Relaxed structures from a DFT study of As on O's site in TiO2 (P42/mnm)

They can include metastable forms and reference structures, such as a clean host or a free molecule. Learned potentials proposed many of the starting structures, and made any amorphous part.

A periodic cell (AsO51Ti26, charge -1), relaxed in r2SCAN:
78
Lattice="9.1927 0 -2.9531 0 4.5963 -8.8593 4.5963 9.1927 0" pbc="T T T"
O 8.269 5.467 -10.31
Ti 6.846 6.883 -10.323
O 10.093 8.298 -10.326
O 8.267 10.055 -10.326
Ti 11.341 11.47 -10.292
O 10.04 12.867 -10.308
Ti 9.311 4.598 -8.85
Ti 4.347 4.761 -8.861
As 1.83 5.484 -8.873
O 5.974 5.996 -8.859
O 7.791 7.761 -8.866
O 3.217 7.915 -8.861
O 6.013 10.565 -8.862
O 7.808 12.335 -8.861
O 12.344 12.37 -8.871
O 10.613 5.99 -8.847
Ti 4.669 9.249 -8.831
Ti 9.123 9.155 -8.815
O 10.567 10.551 -8.827
O 5.459 3.689 -7.406
O 8.288 5.473 -7.393
Ti 6.85 6.853 -7.379
O 5.491 8.274 -7.373
O 10.084 8.262 -7.392
O 3.69 10.068 -7.356
O 8.287 10.06 -7.374
O 12.908 10.109 -7.36
Ti 6.893 11.5 -7.361
Ti 11.468 11.564 -7.416
Ti 2.398 7.184 -7.309
O 5.413 12.76 -7.345
O 3.881 5.678 -7.211
O 3.191 3.215 -5.946
O 7.795 3.191 -5.915
Ti 4.622 4.549 -5.941
Ti 9.14 4.581 -5.944
O 10.586 5.933 -5.91
O 6.071 5.971 -5.869
O 7.81 7.786 -5.927
Ti 9.269 9.183 -5.908
Ti 4.592 9.277 -5.883
O 6.029 10.55 -5.908
O 10.597 10.58 -5.902
O 3.263 7.838 -5.744
Ti 11.454 6.812 -4.469
Ti 6.926 6.957 -4.475
O 10.11 8.248 -4.453
O 8.317 10.063 -4.454
Ti 2.341 2.206 -4.41
Ti 6.874 2.311 -4.429
O 0.883 3.667 -4.431
O 5.557 3.693 -4.421
O 10.08 3.689 -4.433
O 3.737 5.504 -4.42
O 8.303 5.495 -4.432
Ti 2.337 6.849 -4.417
O 5.53 8.295 -4.408
O 12.905 10.083 -4.441
O 3.273 3.243 -3.129
O 6.089 1.332 -2.992
O 1.425 1.405 -2.967
Ti 4.667 4.666 -2.98
O 6.046 5.967 -2.979
Ti 4.643 9.197 -2.956
O 7.806 3.173 -2.944
Ti 9.11 4.623 -2.945
O 10.541 5.944 -2.943
O 12.329 7.643 -2.938
O 3.17 7.778 -2.924
O 7.803 7.804 -2.927
Ti 13.46 9.101 -2.936
Ti 9.23 9.157 -2.933
O 3.883 1.079 -1.651
Ti 2.408 2.612 -1.563
O 5.496 3.672 -1.481
O 3.704 5.465 -1.5
Ti 6.861 6.916 -1.5
O 5.413 8.155 -1.521

A periodic cell (AsO51Ti26, charge +1), relaxed in r2SCAN:
78
Lattice="9.1927 0 -2.9531 0 4.5963 -8.8593 4.5963 9.1927 0" pbc="T T T"
Ti 6.906 6.967 -10.363
O 10.08 8.234 -10.352
O 8.301 5.53 -10.306
O 8.304 10.143 -10.313
Ti 11.43 11.364 -10.29
O 10.05 12.811 -10.312
Ti 4.802 4.659 -8.857
As 1.837 5.244 -8.87
O 6.091 5.986 -8.861
O 7.796 7.813 -8.86
Ti 4.666 9.25 -8.867
O 6.063 10.595 -8.866
O 12.326 12.381 -8.866
O 7.476 12.903 -8.868
Ti 9.272 4.618 -8.827
O 10.622 5.966 -8.836
O 3.2 7.876 -8.849
Ti 9.123 9.231 -8.819
O 10.611 10.512 -8.827
O 5.462 3.64 -7.406
O 8.309 5.48 -7.355
O 3.89 5.628 -7.351
Ti 6.952 6.896 -7.363
Ti 11.467 6.899 -7.355
O 5.511 8.275 -7.393
O 10.063 8.272 -7.383
O 3.717 10.059 -7.357
O 12.918 10.09 -7.391
O 8.304 10.159 -7.404
Ti 11.573 11.491 -7.403
Ti 2.404 7.092 -7.3
Ti 6.798 11.52 -7.308
O 5.325 12.734 -7.315
O 3.159 3.246 -5.948
O 7.792 3.188 -5.911
Ti 9.173 4.535 -5.894
Ti 4.55 4.606 -5.948
O 10.598 5.917 -5.913
O 6.061 5.988 -5.891
O 7.809 7.816 -5.915
Ti 4.643 9.166 -5.906
Ti 9.262 9.215 -5.894
O 6.031 10.551 -5.907
O 10.604 10.576 -5.903
O 3.264 7.799 -5.784
Ti 11.417 6.826 -4.471
Ti 6.933 6.904 -4.489
O 8.309 0.93 -4.448
Ti 2.304 2.241 -4.395
Ti 6.813 2.322 -4.438
O 0.882 3.649 -4.424
O 10.095 3.619 -4.399
O 5.52 3.702 -4.446
O 3.728 5.511 -4.434
O 8.324 5.492 -4.429
O 5.525 8.28 -4.414
O 10.085 8.258 -4.443
O 8.325 10.091 -4.438
O 3.267 3.221 -3.087
O 6.086 1.343 -2.966
O 1.44 1.372 -2.972
O 7.779 3.219 -2.957
Ti 4.617 4.654 -2.993
O 6.039 5.971 -2.98
Ti 4.621 9.195 -2.96
Ti 9.161 4.602 -2.926
O 10.566 5.918 -2.948
O 12.297 7.615 -2.942
O 3.138 7.789 -2.935
O 7.776 7.831 -2.927
Ti 13.339 9.11 -2.941
Ti 9.172 9.191 -2.929
Ti 6.792 6.924 -1.559
O 3.901 1.033 -1.529
Ti 2.463 2.499 -1.543
O 5.495 3.684 -1.479
O 3.714 5.472 -1.498
O 5.327 8.123 -1.544

A periodic cell (AsO51Ti26, charge +3), relaxed in r2SCAN:
78
Lattice="9.1927 0 -2.9531 0 4.5963 -8.8593 4.5963 9.1927 0" pbc="T T T"
O 8.292 5.474 -10.37
Ti 6.87 6.906 -10.334
O 10.053 8.18 -10.339
O 8.301 10.081 -10.31
O 10.083 12.864 -10.338
Ti 11.413 11.459 -10.245
Ti 4.639 4.641 -8.868
Ti 9.217 4.605 -8.895
O 7.774 7.794 -8.88
O 6.037 10.655 -8.878
O 7.832 12.429 -8.863
O 12.36 12.385 -8.858
O 6.033 5.979 -8.831
O 10.6 5.97 -8.822
Ti 9.179 9.129 -8.821
O 10.589 10.539 -8.829
Ti 4.698 9.416 -8.744
O 3.295 7.958 -8.524
O 0.914 3.738 -7.437
O 5.514 3.714 -7.38
O 3.647 5.5 -7.416
O 8.292 5.472 -7.378
Ti 6.853 6.934 -7.377
O 5.558 8.354 -7.354
O 8.276 10.075 -7.393
O 12.873 10.058 -7.358
Ti 11.495 11.492 -7.37
Ti 6.998 11.559 -7.355
Ti 11.399 6.824 -7.293
O 10.078 8.254 -7.348
O 3.757 10.172 -7.308
Ti 2.431 7.014 -7.172
Ti 9.08 4.544 -5.977
O 7.809 3.135 -5.88
O 3.196 3.207 -5.892
Ti 4.603 4.576 -5.944
O 10.556 5.883 -5.887
O 5.999 6.017 -5.91
O 7.818 7.77 -5.895
Ti 9.171 9.212 -5.878
Ti 4.678 9.264 -5.852
O 6.014 10.624 -5.924
O 10.519 10.612 -5.929
O 3.206 7.825 -5.798
O 5.529 3.749 -4.458
O 3.737 5.561 -4.471
Ti 6.959 6.873 -4.471
O 12.711 9.962 -4.482
Ti 6.83 2.214 -4.426
Ti 2.217 2.264 -4.383
O 0.847 3.641 -4.449
O 10.183 3.568 -4.366
O 8.302 5.445 -4.42
Ti 11.324 6.75 -4.374
O 5.516 8.287 -4.412
O 10.09 8.257 -4.43
O 8.247 10.063 -4.414
O 3.254 3.313 -3.246
Ti 4.692 4.76 -3.078
O 5.98 1.385 -2.952
O 7.768 3.166 -2.964
O 12.345 7.65 -2.975
O 7.814 7.807 -2.953
Ti 4.457 9.005 -2.99
Ti 9.188 9.192 -2.951
O 1.25 1.372 -2.863
Ti 9.103 4.573 -2.874
O 10.554 5.904 -2.9
O 6.028 6.029 -2.914
O 3.184 7.64 -2.884
Ti 13.569 8.997 -2.942
O 3.834 1.028 -1.474
O 5.323 3.544 -1.456
O 3.597 5.255 -1.459
Ti 6.951 7 -1.473
Ti 3.294 2.943 -1.445
O 5.509 8.334 -1.442
As 1.221 1.787 -1.112

A periodic cell (AsO51Ti26, atomic moments summing to 0.7 μB), relaxed in r2SCAN:
78
Lattice="9.1927 0 -2.9531 0 4.5963 -8.8593 4.5963 9.1927 0" pbc="T T T"
O 8.22 5.457 -10.29
Ti 6.872 6.94 -10.345
O 10.105 8.3 -10.326
O 8.281 10.089 -10.323
Ti 11.399 11.373 -10.288
O 10.096 12.844 -10.33
Ti 4.695 4.643 -8.862
As 1.571 5.617 -8.876
O 6.035 5.986 -8.852
O 7.799 7.784 -8.867
O 3.244 7.896 -8.854
O 6.026 10.586 -8.866
O 12.353 12.35 -8.87
O 7.736 12.48 -8.869
Ti 9.299 4.621 -8.842
O 10.61 5.993 -8.837
Ti 9.11 9.21 -8.823
Ti 4.692 9.262 -8.843
O 10.584 10.535 -8.814
O 5.502 3.677 -7.391
O 8.295 5.469 -7.373
O 3.823 5.583 -7.369
Ti 6.932 6.878 -7.355
Ti 11.487 6.894 -7.369
O 5.517 8.283 -7.388
O 10.074 8.27 -7.381
O 8.292 10.1 -7.378
O 12.918 10.092 -7.378
Ti 11.557 11.515 -7.408
Ti 6.875 11.571 -7.373
Ti 2.436 7.194 -7.298
O 3.696 10.033 -7.345
O 5.381 12.775 -7.344
O 3.186 3.235 -5.95
Ti 4.553 4.601 -5.953
O 7.81 3.169 -5.903
Ti 9.17 4.545 -5.913
O 10.581 5.929 -5.92
O 6.033 6.001 -5.896
O 7.815 7.785 -5.91
Ti 4.666 9.228 -5.887
Ti 9.257 9.197 -5.907
O 6.036 10.561 -5.922
O 10.587 10.581 -5.903
O 3.294 7.811 -5.737
O 5.542 3.716 -4.456
Ti 11.425 6.81 -4.482
Ti 6.905 6.905 -4.46
O 12.837 10.058 -4.452
Ti 2.304 2.22 -4.407
Ti 6.809 2.321 -4.44
O 0.888 3.66 -4.436
O 10.12 3.686 -4.427
O 3.727 5.508 -4.438
O 8.297 5.473 -4.435
O 5.54 8.29 -4.4
O 10.103 8.261 -4.431
O 8.312 10.067 -4.439
O 3.295 3.222 -3.146
O 1.423 1.399 -2.976
O 6.043 1.364 -2.969
Ti 4.652 4.688 -2.989
O 6.043 5.977 -2.97
O 7.807 3.169 -2.948
Ti 9.132 4.61 -2.939
O 10.537 5.932 -2.945
O 12.334 7.545 -2.944
O 3.158 7.772 -2.923
O 7.805 7.808 -2.936
Ti 13.317 9.076 -2.929
Ti 4.628 9.197 -2.942
Ti 9.179 9.183 -2.94
Ti 2.497 2.59 -1.563
O 3.84 0.985 -1.514
O 5.498 3.682 -1.484
O 3.696 5.445 -1.51
Ti 6.86 6.981 -1.48
O 5.385 8.161 -1.525

A periodic cell (AsO51Ti26, charge +5), relaxed in r2SCAN:
78
Lattice="9.1927 0 -2.9531 0 4.5963 -8.8593 4.5963 9.1927 0" pbc="T T T"
O 8.334 5.449 -10.389
O 10.085 8.229 -10.394
Ti 7.119 6.85 -10.335
O 8.254 10.052 -10.293
O 10.136 12.855 -10.335
Ti 11.445 11.436 -10.204
O 5.79 6.117 -8.985
O 10.595 6.021 -8.895
O 3.339 7.76 -8.859
Ti 4.661 4.44 -8.822
Ti 9.271 4.59 -8.832
O 7.812 7.743 -8.838
Ti 9.206 9.132 -8.847
Ti 4.626 9.414 -8.803
O 10.557 10.554 -8.813
O 5.982 10.67 -8.826
O 7.841 12.325 -8.832
O 12.392 12.337 -8.838
Ti 4.46 13.449 -8.805
O 8.216 5.455 -7.451
O 0.945 3.705 -7.387
O 3.624 5.463 -7.429
Ti 6.777 6.942 -7.388
Ti 11.366 6.886 -7.353
O 10.07 8.283 -7.36
O 5.517 8.367 -7.369
O 8.277 10.063 -7.383
O 5.501 3.697 -7.332
Ti 2.449 7.039 -7.278
O 3.672 10.088 -7.335
O 12.865 10.052 -7.348
Ti 11.532 11.436 -7.32
Ti 6.982 11.498 -7.314
Ti 9.016 4.609 -5.973
Ti 4.521 4.656 -5.95
O 7.731 3.189 -5.873
O 5.947 6.022 -5.921
O 10.521 5.952 -5.912
O 3.212 7.812 -5.875
O 7.767 7.772 -5.937
Ti 9.13 9.227 -5.887
Ti 4.694 9.294 -5.877
O 3.204 3.195 -5.84
O 6.009 10.63 -5.842
O 10.575 10.566 -5.846
Ti 6.917 6.879 -4.477
Ti 6.673 2.399 -4.386
O 9.929 3.604 -4.445
O 0.906 3.719 -4.399
O 5.479 3.785 -4.428
O 3.645 5.536 -4.443
O 8.264 5.495 -4.434
Ti 11.336 6.759 -4.422
O 5.503 8.296 -4.418
O 10.081 8.261 -4.442
O 8.25 10.049 -4.393
O 8.494 1.062 -4.343
Ti 2.332 2.329 -4.317
O 7.746 3.199 -2.956
Ti 4.578 4.832 -2.997
O 7.816 7.732 -2.958
Ti 4.512 8.993 -3.017
Ti 9.201 9.04 -2.985
O 1.279 1.424 -2.919
O 3.354 3.17 -2.913
Ti 9.119 4.657 -2.9
O 10.536 5.939 -2.931
O 5.981 6.055 -2.939
O 12.315 7.704 -2.95
O 3.137 7.76 -2.91
O 5.801 1.509 -2.836
O 3.618 0.673 -1.462
O 5.51 3.779 -1.457
O 3.662 5.524 -1.459
Ti 6.929 6.925 -1.461
O 5.504 8.31 -1.452
Ti 4.198 2.398 -1.439
As 0.986 1.899 -1.251

A periodic cell (AsO127Ti64, charge -1), relaxed in r2SCAN:
192
Lattice="-9.1927 -9.1927 0 9.1927 -9.1927 0 0 -9.1927 11.8124" pbc="T T T"
O -1.402 -15.182 0.004
O 3.198 -15.048 0.003
Ti -0.111 -13.696 0.004
O -3.227 -12.381 0.001
O 1.392 -12.39 0.001
O -6.031 -10.65 0.004
O -1.429 -10.571 0.002
O 3.2 -10.603 0.002
Ti 8.859 -9.254 0.012
Ti -0.006 -9.195 0.002
Ti -4.878 -9.036 0.002
O -3.23 -7.786 0.003
O 1.398 -7.811 0.003
O 5.999 -7.805 0.003
O -1.421 -6.015 0
O 3.19 -6 0.002
Ti -0.043 -4.637 0.007
Ti 4.541 -4.57 0.005
Ti -4.521 -4.541 0.009
O 1.372 -3.248 0.003
O -1.438 -1.542 0.002
O -0.936 -17.492 1.502
Ti -2.341 -16.058 1.49
O -3.703 -14.686 1.47
O 0.885 -14.65 1.477
O -5.518 -12.912 1.489
O -0.93 -12.864 1.486
O 3.699 -12.892 1.508
Ti -6.972 -11.518 1.484
Ti 2.286 -11.494 1.481
Ti 6.867 -11.502 1.542
Ti -2.383 -11.404 1.465
O -8.391 -10.204 1.534
O -3.771 -10.088 1.453
O 0.89 -10.106 1.478
O 5.501 -10.11 1.474
O -0.901 -8.295 1.472
O 3.698 -8.301 1.472
Ti -2.342 -6.934 1.48
Ti 2.291 -6.901 1.478
O -3.711 -5.507 1.498
O 0.886 -5.518 1.477
O -0.919 -3.728 1.487
Ti 2.388 -15.765 1.566
O -5.34 -8.104 1.658
O -1.401 -15.186 2.947
O -3.217 -12.383 2.947
O -6.025 -10.587 2.941
O -1.429 -10.57 2.942
Ti -4.596 -9.218 2.937
O 1.398 -7.808 2.939
O 3.196 -6.001 2.943
Ti 0.092 -18.356 2.971
O -3.205 -16.987 2.95
O 1.398 -16.957 2.981
Ti -4.598 -13.79 2.953
Ti -0.036 -13.774 2.981
Ti 4.619 -13.742 2.991
O -7.794 -12.434 2.99
O 1.4 -12.397 2.956
O 6.007 -12.403 2.985
O 3.194 -10.591 2.95
O 7.775 -10.6 2.963
Ti -0.006 -9.194 2.954
Ti 4.588 -9.198 2.962
O -3.137 -7.825 3
O -1.403 -5.998 2.955
Ti -0.021 -4.609 2.957
O 3.252 -15.132 3.139
O 0.904 -19.289 4.44
O -0.904 -17.5 4.443
Ti -2.287 -16.111 4.443
O -3.69 -14.691 4.417
O 0.885 -14.686 4.43
O -5.485 -12.882 4.422
O -0.904 -12.878 4.432
O 8.293 -12.897 4.439
Ti -6.879 -11.5 4.434
Ti -2.328 -11.499 4.415
Ti 2.294 -11.494 4.436
O 0.893 -10.107 4.421
O 5.499 -10.101 4.421
O -0.882 -8.29 4.437
O 3.698 -8.301 4.417
Ti -2.29 -6.88 4.428
Ti 2.308 -6.891 4.421
O 0.89 -5.519 4.434
O 3.687 -17.501 4.467
Ti 2.301 -16.136 4.464
O 5.527 -14.675 4.462
O 3.72 -12.864 4.46
Ti 6.943 -11.471 4.462
O -3.686 -10.098 4.466
O -1.387 -19.786 5.922
O 3.192 -19.782 5.912
Ti -4.579 -18.396 5.907
Ti -0.003 -18.38 5.925
O -3.196 -16.987 5.9
O 1.397 -17.001 5.944
O 5.996 -16.985 5.918
O -5.993 -15.182 5.864
O -1.386 -15.194 5.888
O 3.198 -15.183 5.949
Ti -4.586 -13.807 5.895
Ti 0.016 -13.808 5.909
Ti 4.612 -13.803 5.928
O -7.789 -12.397 5.908
O -3.189 -12.389 5.894
O 1.402 -12.398 5.908
O 6.003 -12.392 5.922
O -1.387 -10.593 5.892
O 3.193 -10.592 5.905
Ti -4.586 -9.191 5.904
Ti -0.002 -9.189 5.897
O 1.397 -7.808 5.874
O -1.385 -6.001 5.931
Ti 0.025 -4.625 5.913
O -3.683 -19.292 7.35
O -5.502 -17.502 7.348
Ti -2.255 -11.466 7.347
O -0.902 -22.072 7.384
Ti -2.32 -20.692 7.398
Ti 2.3 -20.68 7.38
O 0.892 -19.299 7.397
O -0.882 -17.483 7.381
O 3.7 -17.491 7.401
Ti -6.887 -16.152 7.36
Ti -2.288 -16.076 7.396
Ti 2.312 -16.092 7.4
Ti 6.905 -16.107 7.383
O -8.303 -14.684 7.388
O -3.666 -14.676 7.355
O 0.889 -14.711 7.382
O 5.502 -14.693 7.401
O -5.472 -12.864 7.357
O -0.899 -12.895 7.379
O 3.707 -12.883 7.396
Ti 2.314 -11.494 7.386
O -3.693 -10.1 7.393
O 0.904 -10.096 7.38
O -0.904 -8.307 7.375
O -5.941 -15.132 8.676
Ti -0.03 -22.957 8.838
O -7.796 -16.956 8.833
O -3.136 -17.019 8.817
Ti -4.57 -13.745 8.829
O -3.187 -12.402 8.83
O 1.402 -12.436 8.827
O -3.216 -21.576 8.868
O 1.399 -21.586 8.86
O -1.428 -19.763 8.872
O 3.196 -19.784 8.865
Ti -4.593 -18.407 8.879
Ti -0.012 -18.398 8.87
Ti 4.603 -18.395 8.857
O 1.398 -17 8.876
O 5.992 -16.988 8.868
O -1.402 -15.191 8.863
O 3.196 -15.193 8.875
O 7.794 -15.185 8.87
Ti -0.011 -13.81 8.858
Ti 4.582 -13.794 8.87
O -1.419 -10.594 8.852
O 3.168 -10.587 8.876
Ti 0.079 -9.165 8.854
O -5.339 -17.297 10.158
O 0.885 -23.842 10.341
O -0.929 -22.056 10.332
O 3.696 -22.088 10.307
Ti 2.298 -20.693 10.336
Ti -2.399 -20.61 10.348
O 0.891 -19.298 10.341
O 5.499 -19.3 10.343
O -0.9 -17.488 10.346
O 3.699 -17.495 10.345
O 8.262 -17.492 10.322
Ti -2.341 -16.119 10.344
Ti 2.282 -16.101 10.341
Ti 6.859 -16.051 10.335
Ti -6.803 -15.758 10.251
O -3.711 -14.701 10.317
O 0.887 -14.711 10.339
O 5.491 -14.686 10.349
O -0.919 -12.917 10.327
O 3.677 -12.912 10.331
Ti -2.31 -11.515 10.272
Ti 2.214 -11.515 10.332
O 0.803 -10.21 10.281
O -3.772 -19.281 10.364
O 5.969 -21.592 11.81
Ti 4.587 -18.391 11.81
As -7.366 -17.471 11.81

A periodic cell (AsO127Ti64, charge +1), relaxed in r2SCAN:
192
Lattice="-9.1927 -9.1927 0 9.1927 -9.1927 0 0 -9.1927 11.8124" pbc="T T T"
O -1.436 -15.172 0.003
O 3.157 -15.131 0.002
Ti -0.022 -13.805 0.007
Ti -4.675 -13.703 0.003
O -3.179 -12.415 0.002
O 1.402 -12.427 0.004
O 5.944 -12.435 0.004
O -1.407 -10.586 0.003
O 3.196 -10.617 0.003
O -6.338 -10.07 0.002
Ti 0.002 -9.198 0.004
Ti 4.582 -9.21 0.009
Ti 8.715 -9.242 0.008
Ti -4.428 -9.12 0.005
As -7.385 -8.54 0.001
O -3.119 -7.801 0.002
O 1.398 -7.798 0.003
O 5.993 -7.815 0.003
O -1.393 -5.976 0.003
O 3.18 -5.971 0.004
Ti -4.565 -4.587 0.004
Ti -0.012 -4.593 0.003
O 1.431 -3.182 0.005
O -1.498 -1.559 0.002
O -0.946 -17.447 1.511
Ti -2.376 -16.018 1.48
O 0.894 -14.76 1.462
O -3.743 -14.669 1.473
O -0.885 -12.902 1.477
O 3.689 -12.921 1.504
O -5.512 -12.799 1.462
Ti 6.84 -11.554 1.544
Ti -2.287 -11.506 1.475
Ti 2.3 -11.513 1.475
O -3.741 -10.146 1.452
O 0.898 -10.112 1.474
O 5.478 -10.117 1.478
O -0.885 -8.287 1.476
O 3.691 -8.298 1.474
O -5.319 -8.162 1.533
Ti -2.263 -6.874 1.511
Ti 2.291 -6.893 1.471
O -3.711 -5.533 1.49
O 0.893 -5.491 1.478
O -0.913 -3.71 1.494
Ti 2.427 -15.914 1.575
Ti -7.057 -11.481 1.565
O -8.492 -10.225 1.553
O -1.42 -15.182 2.948
Ti -4.63 -13.758 2.949
O -3.199 -12.4 2.942
O 1.401 -12.425 2.948
O -1.411 -10.589 2.939
O -6.055 -10.547 2.942
Ti 0.008 -9.202 2.947
O 1.398 -7.799 2.94
O 3.183 -5.973 2.939
Ti 0.03 -18.349 2.992
O -3.219 -16.984 2.952
O 1.407 -17.003 2.989
Ti -0.011 -13.802 2.983
Ti 4.611 -13.785 2.986
O -7.802 -12.405 2.989
O 5.989 -12.429 2.995
O 3.187 -10.605 2.95
O 7.728 -10.597 2.968
Ti -4.63 -9.185 2.95
Ti 4.59 -9.196 2.956
O -3.146 -7.819 2.974
O -1.398 -5.993 2.97
Ti -0.014 -4.624 2.969
O 3.25 -15.19 3.101
O 0.877 -19.293 4.446
O 3.695 -17.505 4.449
Ti -2.306 -16.087 4.42
O -3.712 -14.68 4.404
O 0.89 -14.707 4.434
O -5.501 -12.862 4.424
O -0.897 -12.897 4.418
O 3.7 -12.889 4.449
O 8.291 -12.894 4.441
Ti -2.333 -11.493 4.413
Ti 2.288 -11.511 4.411
O -3.698 -10.103 4.443
O 0.89 -10.112 4.418
O 5.483 -10.106 4.433
O -0.895 -8.297 4.428
O 3.692 -8.301 4.423
Ti -2.32 -6.924 4.45
Ti 2.311 -6.892 4.412
O 0.889 -5.507 4.435
O -0.926 -17.493 4.457
Ti 2.271 -16.136 4.485
O 5.512 -14.692 4.465
Ti -6.881 -11.468 4.487
Ti 6.923 -11.469 4.461
O 1.395 -21.588 5.911
O -1.401 -19.793 5.93
O 3.185 -19.781 5.927
Ti -0.017 -18.39 5.938
O -3.21 -16.989 5.897
O 1.393 -17.008 5.949
O 5.983 -16.99 5.92
O -5.999 -15.191 5.873
O -1.403 -15.194 5.894
O 3.192 -15.193 5.942
O 7.791 -15.195 5.926
Ti -4.593 -13.802 5.895
Ti -0.013 -13.804 5.916
Ti 4.603 -13.8 5.923
Ti 9.18 -13.8 5.911
O -3.2 -12.397 5.889
O 1.395 -12.395 5.908
O 5.992 -12.399 5.93
O -1.401 -10.599 5.888
O 3.185 -10.588 5.894
Ti -4.585 -9.204 5.918
Ti -0.014 -9.199 5.886
Ti 4.607 -9.204 5.905
O 1.392 -7.815 5.87
Ti -6.925 -16.139 7.339
Ti 2.306 -11.467 7.335
O -0.897 -22.091 7.402
Ti -2.33 -20.691 7.404
Ti 2.287 -20.707 7.411
O -3.698 -19.296 7.379
O 0.889 -19.306 7.401
O -5.496 -17.504 7.371
O -0.896 -17.489 7.391
O 3.693 -17.492 7.399
Ti -2.32 -16.11 7.366
Ti 2.31 -16.086 7.409
Ti 6.89 -16.081 7.395
O -8.302 -14.707 7.384
O -3.682 -14.691 7.353
O 0.889 -14.699 7.385
O 5.48 -14.683 7.413
O -5.492 -12.888 7.368
O -0.902 -12.892 7.38
O 3.692 -12.864 7.394
Ti -2.274 -11.466 7.352
O -3.711 -10.105 7.388
O 0.876 -10.101 7.373
O -0.926 -8.302 7.361
O -5.945 -15.189 8.717
Ti -0.012 -23.005 8.845
O -7.788 -17.004 8.826
O -3.146 -17.01 8.844
O -1.398 -15.184 8.847
Ti -4.582 -13.784 8.833
O -3.204 -12.428 8.822
O 1.393 -12.407 8.83
Ti 0.018 -9.16 8.833
O -3.199 -21.594 8.876
O 1.401 -21.618 8.871
O -1.412 -19.783 8.878
O 3.187 -19.798 8.87
Ti -4.627 -18.38 8.872
Ti 0.004 -18.397 8.875
Ti 4.578 -18.393 8.868
O 1.398 -16.992 8.878
O 5.974 -16.986 8.868
O 3.182 -15.166 8.88
O 7.774 -15.183 8.87
Ti -0.016 -13.811 8.857
Ti 4.559 -13.756 8.868
O -1.466 -10.594 8.851
O 3.138 -10.548 8.879
Ti -6.763 -15.917 10.244
O -0.883 -22.095 10.342
O 3.688 -22.114 10.314
Ti -2.287 -20.701 10.344
Ti 2.294 -20.713 10.35
O 0.897 -19.305 10.345
O 5.477 -19.312 10.343
O -0.885 -17.479 10.342
O 3.69 -17.49 10.347
O -5.32 -17.354 10.287
O 8.25 -17.448 10.312
Ti -2.266 -16.066 10.303
Ti 2.293 -16.088 10.349
Ti 6.8 -16.03 10.332
O -3.712 -14.726 10.327
O 0.893 -14.683 10.343
O 5.45 -14.671 10.346
O -0.912 -12.903 10.327
Ti -2.36 -11.547 10.274
Ti 2.136 -11.48 10.258
O 0.704 -10.229 10.263
O 0.894 -23.953 10.356
O -3.74 -19.338 10.368
O 3.682 -12.8 10.355
